Relaxed structures: Ta7NbC8

Biaxial strain was applied to Ta7NbC8 in the (001) plane. Positive strain is tensile. Indices refer to the conventional cell of the ordered crystal (C2/m). On the cubic axes of the simpler crystal in which Nb and Ta aren't told apart, (001) is of the type {533}. The atoms and the rest of the lattice relaxed, so that the only stress is the imposed one.

Ta7NbC8 (C2/m), -1% biaxial strain in the (001) plane, relaxed in PBE:
{"group": "C2/m", "cell": {"a": 20.566, "b": 3.131, "c": 5.519, "beta": 94.8}, "sites": [["C", "4i", 0.0628, 0.5, 0.1853], ["C", "4i", 0.0631, 0, 0.69], ["C", "4i", 0.1874, 0.5, 0.5624], ["C", "4i", 0.1875, 0, 0.0626], ["Nb", "2d", 0, 0.5, 0.5], ["Ta", "2a", 0, 0, 0], ["Ta", "4i", 0.1244, 0, 0.3758], ["Ta", "4i", 0.1254, 0.5, 0.874], ["Ta", "4i", 0.2497, 0.5, 0.2511]]}

Ta7NbC8 (C2/m), +1% biaxial strain in the (001) plane, relaxed in PBE:
{"group": "C2/m", "cell": {"a": 20.982, "b": 3.195, "c": 5.449, "beta": 95.3}, "sites": [["C", "4i", 0.0628, 0.5, 0.1855], ["C", "4i", 0.0632, 0, 0.6898], ["C", "4i", 0.1874, 0.5, 0.5623], ["C", "4i", 0.1875, 0, 0.0626], ["Nb", "2d", 0, 0.5, 0.5], ["Ta", "2a", 0, 0, 0], ["Ta", "4i", 0.1245, 0, 0.3756], ["Ta", "4i", 0.1253, 0.5, 0.8743], ["Ta", "4i", 0.2498, 0.5, 0.2508]]}

Ta7NbC8 (C2/m), +2% biaxial strain in the (001) plane, relaxed in PBE:
{"group": "C2/m", "cell": {"a": 21.19, "b": 3.226, "c": 5.416, "beta": 95.52}, "sites": [["C", "4i", 0.0629, 0.5, 0.1856], ["C", "4i", 0.0633, 0, 0.6898], ["C", "4i", 0.1874, 0.5, 0.5623], ["C", "4i", 0.1875, 0, 0.0627], ["Nb", "2d", 0, 0.5, 0.5], ["Ta", "2a", 0, 0, 0], ["Ta", "4i", 0.1246, 0, 0.3755], ["Ta", "4i", 0.1252, 0.5, 0.8744], ["Ta", "4i", 0.2499, 0.5, 0.2506]]}

Ta7NbC8 (C2/m), +2% biaxial strain in the (001) plane, other dimensions held, relaxed in PBE:
{"group": "C2/m", "cell": {"a": 21.189, "b": 3.226, "c": 5.484, "beta": 95.16}, "sites": [["C", "4i", 0.0629, 0.5, 0.1854], ["C", "4i", 0.0633, 0, 0.69], ["C", "4i", 0.1874, 0.5, 0.5623], ["C", "4i", 0.1875, 0, 0.0626], ["Nb", "2d", 0, 0.5, 0.5], ["Ta", "2a", 0, 0, 0], ["Ta", "4i", 0.1245, 0, 0.3756], ["Ta", "4i", 0.1253, 0.5, 0.8743], ["Ta", "4i", 0.2498, 0.5, 0.2508]]}
